Y2MnV3Al4C2 (Fmmm)

This crystal was derived from YMn2Al2C (P4/mmm) by replacing 75% of the Mn by Fe in an ordered pattern, then replacing Fe by V.

r2SCAN: meta-GGA DFT (our DFT code), gave the structure
PBEsol: plane-wave DFT (our DFT code), relaxed for itself
MACE-MPA-0: machine-learned potential, relaxed for itself

Computing times, on virtual CPUs of a shared AMD EPYC server
Method | k-points | One run
r2SCAN (our DFT code) | 7×7×7 | 2.9 min on 1 CPU
PBEsol (our DFT code) | 7×7×7 | 88 s on 1 CPU
rMS-RPBEl (VASP) | 7×7×7 | not given
r2SCAN+rVV10 (our DFT code) | 7×7×7 | 1.7 min on 2 CPUs
MACE-MPA-0 | n/a | under 1 s on 1 CPU
PBEsol+DMFT (w2dynamics) | 6×6×6 | not given
One run is the wall time to compute the 12-atom cell from scratch, at fixed geometry with those k-points, plus any analysis of its bands, orbitals and charges, which differs between methods. DMFT's k-points and times are for primitive cells, which can have fewer atoms, and one run covers its bands and all the iterations of its loop.

r2SCAN tends to overstate a metal's moments. The formation energy's elemental references include diamond-cubic C and antiferromagnetic fcc Mn. Bulk Y2MnV3Al4C2 was computed with parallel spins. At its relaxed geometry under PBEsol, the lower of two antiparallel starts ends about 35 meV per magnetic atom lower, so the moment, gap and stability given are not the ground state's. That test may not hold for r2SCAN, which finds much larger moments.

The crystal is orthorhombic (Fmmm). Its primitive cell in extended XYZ format, in Å:
12
Lattice="-4.0324 4.0429 0 -4.0324 -4.0429 0 4.0324 0 5.7522" pbc="T T T"
C -0.018 0 2.876
C -4.014 0 2.876
Al -2.016 -2.019 1.268
Al -2.016 2.019 1.268
Al -2.016 -2.019 4.484
Al -2.016 2.019 4.484
V 0 2.021 2.876
V 0 -2.021 2.876
V 2.016 0 2.876
Mn -2.016 0 2.876
Y 0 0 0
Y -4.032 0 0

Property | Method and value
Formation energy (eV/atom) | r2SCAN gives −0.415, PBEsol gives −0.348, MACE-MPA-0 gives −0.339
Spin moment per atom (μB) | r2SCAN gives 0.33, PBEsol gives 0.16
Volume per atom (Å³) | r2SCAN gives 15.63, PBEsol gives 15.07, MACE-MPA-0 gives 15.48
Bulk modulus (GPa) | PBEsol gives 133, MACE-MPA-0 gives 133

It has no band gap in r2SCAN. Dynamical mean-field theory (PBEsol+DMFT in w2dynamics; U = 6 eV and J = 0.76 eV on Mn d; U = 4.9 eV and J = 0.64 eV on V d) describes the paramagnet at 600 K. Such results depend on U and J. The paramagnet is a bad metal, in which d electrons of Mn scatter too strongly to form quasiparticles, so it has no mass enhancement. It has unscreened d moments of up to 1.8 μB.

At 0 K, r2SCAN finds no imaginary vibration at the zone centre.